Relaxed structures: Cs2SnCl3Br

In Cs2SnCl3Br, every Cl atom was replaced by F or I. Each began in the structure of Cs2SnCl3Br, and the atoms and the lattice relaxed within its symmetry.

Cs2SnCl3Br (I4mm), relaxed in PBEsol (our DFT code):
{"group": "I4mm", "cell": {"a": 5.516, "c": 17.447}, "sites": [["Br", "2a", 0, 0, 0.1967], ["Cl", "2a", 0, 0, 0.5243], ["Cl", "4b", 0, 0.5, 0.3646], ["Cs", "2a", 0, 0, 0.7211], ["Cs", "2a", 0, 0, 0.9976], ["Sn", "2a", 0, 0, 0.3671]]}

Cs2SnCl3Br (I4mm), relaxed in AM05 (Quantum ESPRESSO):
{"group": "I4mm", "cell": {"a": 5.577, "c": 17.773}, "sites": [["Br", "2a", 0, 0, 0.1976], ["Cl", "2a", 0, 0, 0.5215], ["Cl", "4b", 0, 0.5, 0.3657], ["Cs", "2a", 0, 0, 0.7199], ["Cs", "2a", 0, 0, 0.9987], ["Sn", "2a", 0, 0, 0.3672]]}

Cs2SnCl3Br (I4mm), relaxed in LDA (CP2K):
{"group": "I4mm", "cell": {"a": 5.414, "c": 17.141}, "sites": [["Br", "2a", 0, 0, 0.1957], ["Cl", "2a", 0, 0, 0.5263], ["Cl", "4b", 0, 0.5, 0.3635], ["Cs", "2a", 0, 0, 0.7224], ["Cs", "2a", 0, 0, 0.9969], ["Sn", "2a", 0, 0, 0.3678]]}

Cs2SnF3Br (I4mm), unstable to distortion according to a learned potential, relaxed in PBEsol (our DFT code):
{"group": "I4mm", "cell": {"a": 4.57, "c": 19.748}, "sites": [["Br", "2a", 0, 0, 0.1741], ["Cs", "2a", 0, 0, 0.7428], ["Cs", "2a", 0, 0, 0.9964], ["F", "2a", 0, 0, 0.4751], ["F", "4b", 0, 0.5, 0.3882], ["Sn", "2a", 0, 0, 0.3714]]}

Cs2SnF3Br (I4mm), unstable to distortion according to a learned potential, relaxed in LDA (CP2K):
{"group": "I4mm", "cell": {"a": 4.502, "c": 19.187}, "sites": [["Br", "2a", 0, 0, 0.1748], ["Cs", "2a", 0, 0, 0.7463], ["Cs", "2a", 0, 0, 0.9959], ["F", "2a", 0, 0, 0.4752], ["F", "4b", 0, 0.5, 0.3872], ["Sn", "2a", 0, 0, 0.3695]]}

Cs2SnI3Br (I4mm), unstable to distortion according to a learned potential, relaxed in AM05 (Quantum ESPRESSO):
{"group": "I4mm", "cell": {"a": 6.223, "c": 18.684}, "sites": [["Br", "2a", 0, 0, 0.2012], ["Cs", "2a", 0, 0, 0.0073], ["Cs", "2a", 0, 0, 0.726], ["I", "2a", 0, 0, 0.5263], ["I", "4b", 0, 0.5, 0.3604], ["Sn", "2a", 0, 0, 0.3545]]}

Cs2SnI3Br (I4mm), unstable to distortion according to a learned potential, relaxed in LDA (CP2K):
{"group": "I4mm", "cell": {"a": 6.052, "c": 18.061}, "sites": [["Br", "2a", 0, 0, 0.1964], ["Cs", "2a", 0, 0, 0.0047], ["Cs", "2a", 0, 0, 0.7279], ["I", "2a", 0, 0, 0.5279], ["I", "4b", 0, 0.5, 0.3626], ["Sn", "2a", 0, 0, 0.354]]}
